Relaxed structures: Ga3AlN4

Films of Ga3AlN4 with (010) faces were cut to different thicknesses. Each has the bulk's composition, and bare surfaces. Indices refer to the conventional cell of the ordered crystal (Cm). On the hexagonal axes of the simpler crystal in which Al and Ga aren't told apart, (010) is of the type {11-20}. The in-plane lattice was held at the bulk's, and all atoms relaxed.

The (010) surface of Ga3AlN4 (Cm), 4.7 Å film, relaxed in r2SCAN (VASP):
24
Lattice="10.292 0.0003 0 -0.0006 5.4832 0 0 0 16.1643" pbc="T T F"
N 8.453 0.926 6.485
N 3.238 0.96 6.45
N 5.807 4.531 6.526
N 0.672 4.571 6.489
Ga 2.493 4.743 6.649
Ga 7.633 4.755 6.649
Ga 5.057 0.744 6.657
Al 10.221 0.722 6.68
N 0.644 1.77 8.082
Ga 7.773 1.835 8.082
Ga 2.614 1.852 8.082
N 5.81 1.861 8.082
Ga 0.046 3.622 8.082
Al 5.202 3.638 8.082
N 3.292 3.665 8.082
N 8.393 3.656 8.082
Ga 5.057 0.744 9.508
Al 10.221 0.722 9.484
Ga 2.493 4.743 9.516
Ga 7.633 4.755 9.516
N 5.807 4.531 9.638
N 8.453 0.926 9.68
N 3.238 0.96 9.714
N 0.672 4.571 9.675

The (010) surface of Ga3AlN4 (Cm), 6.3 Å film, relaxed in r2SCAN (VASP):
32
Lattice="10.292 0.0003 0 -0.0006 5.4832 0 0 0 17.7464" pbc="T T F"
N 3.233 0.941 6.443
N 8.455 0.916 6.492
N 0.673 4.587 6.503
N 5.808 4.554 6.547
Al 10.213 0.72 6.737
Ga 5.045 0.752 6.702
Ga 2.491 4.736 6.698
Ga 7.626 4.758 6.702
Ga 2.591 1.848 8.003
Ga 7.751 1.844 8.004
Ga 0.03 3.623 8.017
Al 5.179 3.635 8.022
N 0.631 1.776 8.086
N 5.799 1.861 8.07
N 3.279 3.657 8.07
N 8.381 3.661 8.083
Al 0.034 0.893 9.725
N 3.235 0.92 9.663
Ga 5.176 0.882 9.729
N 8.426 0.915 9.677
N 5.776 4.517 9.66
N 0.653 4.602 9.677
Ga 2.604 4.585 9.742
Ga 7.737 4.59 9.743
Ga 2.48 2.016 11.044
Ga 7.637 1.995 11.048
Al 5.067 3.462 11.009
Ga 10.191 3.493 11.045
N 0.663 1.812 11.199
N 5.819 1.845 11.244
N 3.308 3.657 11.255
N 8.378 3.682 11.304

The (010) surface of Ga3AlN4 (Cm), 7.9 Å film, relaxed in r2SCAN (VASP):
40
Lattice="10.292 0.0003 0 -0.0006 5.4832 0 0 0 19.3286" pbc="T T F"
N 3.227 0.947 6.445
N 8.45 0.918 6.486
N 0.669 4.586 6.498
N 5.802 4.553 6.55
Al 10.21 0.723 6.722
Ga 5.04 0.752 6.691
Ga 2.485 4.74 6.679
Ga 7.622 4.76 6.681
Ga 2.59 1.842 8.028
Ga 7.756 1.832 8.026
Ga 0.03 3.632 8.035
Al 5.18 3.644 8.048
N 0.628 1.781 8.082
N 5.799 1.869 8.066
N 3.278 3.653 8.061
N 8.379 3.653 8.062
Al 0.021 0.897 9.664
N 3.217 0.936 9.664
Ga 5.172 0.902 9.664
N 8.406 0.923 9.664
N 5.754 4.509 9.664
N 0.638 4.582 9.664
Ga 2.597 4.574 9.664
Ga 7.725 4.574 9.664
N 0.628 1.781 11.246
Ga 2.59 1.842 11.301
Ga 7.756 1.832 11.303
N 5.799 1.869 11.262
Ga 0.03 3.632 11.293
Al 5.18 3.644 11.281
N 3.278 3.653 11.268
N 8.379 3.653 11.267
Al 10.21 0.723 12.607
Ga 5.04 0.752 12.638
Ga 2.485 4.74 12.649
Ga 7.622 4.76 12.648
N 8.45 0.918 12.843
N 0.669 4.586 12.831
N 5.802 4.553 12.778
N 3.227 0.947 12.883
